Trigonal SnPb5Te6 from first principles

This crystal was derived from PbTe (Pnma) by replacing 16.7% of the Pb by Sn in an ordered pattern.

How was it computed?
The geometry is from r2SCAN (our DFT code, 500 eV cutoff) under symmetry constraints. Values from PBEsol (our DFT code) and the machine-learned potential PET-OMat-S follow a separate relaxation.

Computing times, on virtual CPUs of a shared AMD EPYC server
Method | k-points | One run
r2SCAN (our DFT code) | 5×5×4 | 97 s on 1 CPU
PBEsol (our DFT code) | 5×5×4 | 67 s on 1 CPU
LAK (VASP) | 5×5×4 | not given
HSE06 (our DFT code) | 5×5×4 | 69 s on 8 CPUs
HSE03 (our DFT code) | 5×5×4 | 59 s on 8 CPUs
PET-OMat-S | n/a | under 1 s on 1 CPU
One run is the wall time to compute the 12-atom cell from scratch, at fixed geometry with those k-points, plus any analysis of its bands, orbitals and charges, which differs between methods.

What does the calculation predict?
Formation energy (eV/atom): r2SCAN gives −0.424, PBEsol gives −0.316, PET-OMat-S gives −0.363
Volume per atom (Å³): r2SCAN gives 35.04, PBEsol gives 33.54, PET-OMat-S gives 35.63
Bulk modulus (GPa): PBEsol gives 43, PET-OMat-S gives 36
Shear modulus (GPa): PBEsol gives 20, PET-OMat-S gives 17
Debye temperature from elasticity (K): PBEsol gives 165, PET-OMat-S gives 154

It has no band gap in r2SCAN. LAK in the program VASP disagrees on the band gap, giving 0.25 eV.

What is known of its stability?
The polar vibrations of monochalcogenides of Ge, Sn or Pb are sensitive to the pseudopotential, the basis and, with a narrow gap or none, the k-mesh. Under one functional, two programs can differ on them by tens of cm⁻¹, and even on whether the cell is stable, so a difference between methods needn't come from the functional. At 0 K, r2SCAN finds it unstable, with imaginary vibration at the zone centre (down to 43i cm⁻¹), though PBEsol finds no imaginary vibration at the zone centre.

Where are the atoms?
data_SnPb5Te6
_symmetry_space_group_name_H-M 'P-31m'
_symmetry_Int_Tables_number 162
_cell_length_a 7.832
_cell_length_b 7.832
_cell_length_c 7.916
_cell_angle_alpha 90
_cell_angle_beta 90
_cell_angle_gamma 120
loop_
_atom_site_label
_atom_site_fract_x
_atom_site_fract_y
_atom_site_fract_z
Te1 0 0.6707 0.2476
Sn1 0 0 0
Pb1 0.3333 0.6667 0
Pb2 0 0 0.5
Pb3 0.3333 0.6667 0.5

Sn has 6 Te at 3.24 Å.